Relaxed structures: Mo3ReS8

Biaxial strain was applied to Mo3ReS8 in the (010) plane. Positive strain is tensile. Indices refer to the conventional cell of the ordered crystal (Imm2). On the hexagonal axes of the simpler crystal in which Mo and Re aren't told apart, (010) is of the type {0001}. The atoms and the rest of the lattice relaxed, so that the only stress is the imposed one.

Mo3ReS8 (Imm2), -0.5% biaxial strain in the (010) plane, relaxed in PBE+D3(BJ) (VASP):
{"group": "Imm2", "cell": {"a": 3.118, "b": 24.152, "c": 5.425}, "sites": [["Mo", "2b", 0, 0.5, 0.3159], ["Mo", "4d", 0, 0.2499, 0.6662], ["Re", "2a", 0, 0, 0.3517], ["S", "4d", 0, 0.0678, 0.6679], ["S", "4d", 0, 0.1848, 0.3328], ["S", "4d", 0, 0.3152, 0.3336], ["S", "4d", 0, 0.4369, 0.6658]]}

Mo3ReS8 (Imm2), -1% biaxial strain in the (010) plane, relaxed in PBE+D3(BJ) (VASP):
{"group": "Imm2", "cell": {"a": 3.102, "b": 24.205, "c": 5.398}, "sites": [["Mo", "2b", 0, 0.5, 0.6838], ["Mo", "4d", 0, 0.2499, 0.3338], ["Re", "2a", 0, 0, 0.6487], ["S", "4d", 0, 0.0679, 0.3321], ["S", "4d", 0, 0.1847, 0.6672], ["S", "4d", 0, 0.3153, 0.6663], ["S", "4d", 0, 0.4366, 0.3344]]}

Mo3ReS8 (Imm2), -1.5% biaxial strain in the (010) plane, relaxed in PBE+D3(BJ) (VASP):
{"group": "Imm2", "cell": {"a": 3.086, "b": 24.259, "c": 5.371}, "sites": [["Mo", "2b", 0, 0.5, 0.3166], ["Mo", "4d", 0, 0.2499, 0.6663], ["Re", "2a", 0, 0, 0.3508], ["S", "4d", 0, 0.0681, 0.6678], ["S", "4d", 0, 0.1846, 0.3328], ["S", "4d", 0, 0.3154, 0.3338], ["S", "4d", 0, 0.4364, 0.6656]]}

Mo3ReS8 (Imm2), -1.5% biaxial strain in the (010) plane, other dimensions held, relaxed in PBE+D3(BJ) (VASP):
{"group": "Imm2", "cell": {"a": 3.086, "b": 24.098, "c": 5.371}, "sites": [["Mo", "2b", 0, 0.5, 0.3169], ["Mo", "4d", 0, 0.2499, 0.6664], ["Re", "2a", 0, 0, 0.3503], ["S", "4d", 0, 0.0684, 0.6677], ["S", "4d", 0, 0.1842, 0.3329], ["S", "4d", 0, 0.3158, 0.3339], ["S", "4d", 0, 0.4359, 0.6655]]}
